Co3GaAl2 (I4/mmm)

Co3GaAl2 was built from Co3GaAl2 (P4/mmm) by rearranging the Al and Ga atoms into a pattern of space group I4/mmm.

We optimised the atoms and lattice with plane-wave r2SCAN in VASP, keeping the symmetry. We then ran WC (GPAW) on the result. For comparison we relaxed it with PBEsol (VASP) and the machine-learned potential SevenNet-0.

Computing times, on virtual CPUs of a shared Intel Xeon server
Method | k-points | One run
r2SCAN (VASP) | 8×8×8 | not given
PBEsol (VASP) | 8×8×8 | not given
WC (GPAW) | 8×8×8 | 6.3 min on 8 CPUs
SCAN (GPAW) | 8×8×8 | 26 min on 8 CPUs
SevenNet-0 | n/a | under 1 s on 1 CPU
PBEsol+DMFT (w2dynamics) | 10×10×10 | not given
One run is the wall time to compute the 12-atom cell from scratch, at fixed geometry with those k-points, plus any analysis of its bands, orbitals and charges, which differs between methods. DMFT's k-points and times are for primitive cells, which can have fewer atoms, and one run covers its bands and all the iterations of its loop.

The properties listed below are for a state with no moment on Co. Optical values are for the mean permittivity over polarisations, from direct transitions, broadened by 0.1 eV or more, and lack excitons, local fields and phonons. They have a k-mesh of their own (12×12×12), which can leave them a few per cent off. Free electrons have Gaussian fillings of 0.2 eV here, and an assumed damping of 0.1 eV. In tests on known metals, the reflectance of orange or red light was typically 5 points off, but up to 30 in coloured ones such as copper and gold. In tests on known crystals, the index and extinction at 193 nm were typically 0.1 off, and at times 0.6. The density of states is a broadened average over interpolated bands, and can be 20% or more from the value at the Fermi level itself.

The crystal is tetragonal (I4/mmm). Its primitive cell in fractional coordinates:
a, b, c = 3.999, 3.999, 8.943 Å; α, β, γ = 102.92°, 102.92°, 90°
Al 0.0829 0.5829 0.1658
Al 0.5829 0.0829 0.1658
Al 0.4167 0.9167 0.8334
Al 0.7491 0.2491 0.4981
Ga 0.9163 0.4163 0.8326
Ga 0.2495 0.7495 0.499
Co 0.9998 0.9998 0.9996
Co 0.4998 0.4998 0.9996
Co 0.166 0.166 0.332
Co 0.666 0.666 0.332
Co 0.3329 0.3329 0.6658
Co 0.8329 0.8329 0.6658

Property | Method and value
Formation energy (eV/atom) | r2SCAN gives −0.447, PBEsol gives −0.537, SevenNet-0 gives −0.528
Volume per atom (Å³) | r2SCAN gives 11.31, PBEsol gives 11.30, SevenNet-0 gives 11.74
Reflectance at 589 nm (%) | r2SCAN gives 49.0, PBEsol gives 47.9
Refractive index at 589 nm | r2SCAN gives 2.65, PBEsol gives 2.66
Extinction coefficient at 193 nm | r2SCAN gives 2.09, PBEsol gives 2.40
Bulk modulus (GPa) | SevenNet-0 gives 188
Density of states within 0.4 eV of E_F (states/eV per atom) | r2SCAN gives 0.50, PBEsol gives 0.55, WC gives 0.54

It has no band gap in r2SCAN, and the states at the Fermi level are mainly Co d. Dynamical mean-field theory (PBEsol+DMFT in w2dynamics; U = 7.3 eV and J = 0.88 eV on Co d) describes the paramagnet at 600 K. Such results depend on U and J. The paramagnet is a Fermi liquid. It has a mass enhancement of 1.4 and no large unscreened d moment.

At 0 K, SevenNet-0 finds no imaginary vibration in a supercell of 48 atoms.